Relaxed structures: BaNbO3

In BaNbO3, a fraction x of the Ba atoms was replaced by Sr. Every composition used one cell of 10 atoms with 2 of these sites, and the atoms and the lattice relaxed.

BaNbO3 (Pm-3m), relaxed in rSCAN (VASP):
{"group": "Pm-3m", "cell": {"a": 4.122}, "sites": [["Ba", "1a", 0, 0, 0], ["Nb", "1b", 0.5, 0.5, 0.5], ["O", "3c", 0, 0.5, 0.5]]}

BaSrNb2O6 (Fm-3m), relaxed in LDA (VASP):
{"group": "Fm-3m", "cell": {"a": 8.092}, "sites": [["Ba", "4b", 0, 0, 0.5], ["Nb", "8c", 0.25, 0.25, 0.25], ["O", "24d", 0, 0.25, 0.25], ["Sr", "4a", 0, 0, 0]]}

BaSrNb2O6 (Fm-3m), relaxed in TM (VASP):
{"group": "Fm-3m", "cell": {"a": 8.144}, "sites": [["Ba", "4b", 0, 0, 0.5], ["Nb", "8c", 0.25, 0.25, 0.25], ["O", "24d", 0, 0.25, 0.25], ["Sr", "4a", 0, 0, 0]]}

BaSrNb2O6 (Fm-3m), relaxed in rSCAN (VASP):
{"group": "Fm-3m", "cell": {"a": 8.188}, "sites": [["Ba", "4b", 0, 0, 0.5], ["Nb", "8c", 0.25, 0.25, 0.25], ["O", "24d", 0, 0.25, 0.25], ["Sr", "4a", 0, 0, 0]]}

BaSrNb2O6 (Fm-3m), relaxed in HSE06 (our DFT code):
{"group": "Fm-3m", "cell": {"a": 8.103}, "sites": [["Ba", "4b", 0, 0, 0.5], ["Nb", "8c", 0.25, 0.25, 0.25], ["O", "24d", 0, 0.25, 0.25], ["Sr", "4a", 0, 0, 0]]}

SrNbO3 (Pm-3m), relaxed in LDA (VASP):
{"group": "Pm-3m", "cell": {"a": 4.02}, "sites": [["Nb", "1b", 0.5, 0.5, 0.5], ["O", "3c", 0, 0.5, 0.5], ["Sr", "1a", 0, 0, 0]]}
